Relaxed structures: ZrTiNbN3

Films of ZrTiNbN3 with (010) faces were cut to different thicknesses. Each has the bulk's composition, and bare surfaces. Indices refer to the conventional cell of the ordered crystal (Imm2). The in-plane lattice was held at the bulk's, and all atoms relaxed.

The (010) surface of ZrTiNbN3 (Imm2), 4.4 Å film, relaxed in PBE (Quantum ESPRESSO):
12
Lattice="9.4354 0 0 0 3.1205 0 0 0 15.2161" pbc="T T F"
N 3.089 0 6.319
N 6.39 0 6.382
Zr 4.715 1.56 6.452
N 9.401 0 6.606
Nb 1.6 1.56 6.673
Ti 7.829 1.56 6.725
Ti 3.111 0 8.491
Nb 6.317 0 8.543
N 4.683 1.56 8.61
Zr 9.433 0 8.764
N 1.673 1.56 8.834
N 7.807 1.56 8.897

The (010) surface of ZrTiNbN3 (Imm2), 6.6 Å film, relaxed in PBE (Quantum ESPRESSO):
18
Lattice="9.4354 0 0 0 3.1205 0 0 0 17.4322" pbc="T T F"
N 3.104 0 6.43
N 6.377 0 6.405
N 9.4 0 6.4
Zr 4.738 1.56 6.594
Nb 1.549 1.56 6.698
Ti 7.855 1.56 6.689
Zr 0 0 8.716
Ti 3.123 0 8.716
Nb 6.308 0 8.716
N 1.654 1.56 8.716
N 4.654 1.56 8.716
N 7.85 1.56 8.716
Nb 1.549 1.56 10.734
Ti 7.855 1.56 10.743
Zr 4.738 1.56 10.838
N 3.104 0 11.002
N 6.377 0 11.027
N 9.4 0 11.033

The (010) surface of ZrTiNbN3 (Imm2), 8.9 Å film, relaxed in PBE (Quantum ESPRESSO):
24
Lattice="9.4354 0 0 0 3.1205 0 0 0 19.6483" pbc="T T F"
N 3.089 0 6.402
N 6.39 0 6.407
N 9.392 0 6.444
Zr 4.735 1.56 6.522
Nb 1.539 1.56 6.67
Ti 7.873 1.56 6.672
Ti 3.109 0 8.633
N 4.651 1.56 8.641
Nb 6.31 0 8.673
Zr 0.011 0 8.761
N 1.663 1.56 8.755
N 7.85 1.56 8.759
N 3.133 0 10.89
N 6.381 0 10.893
Zr 4.728 1.56 10.888
N 9.369 0 11.007
Nb 1.592 1.56 10.975
Ti 7.827 1.56 11.015
Ti 3.156 0 12.976
Nb 6.256 0 12.978
Zr 0.018 0 13.127
N 1.672 1.56 13.241
N 4.675 1.56 13.204
N 7.807 1.56 13.246
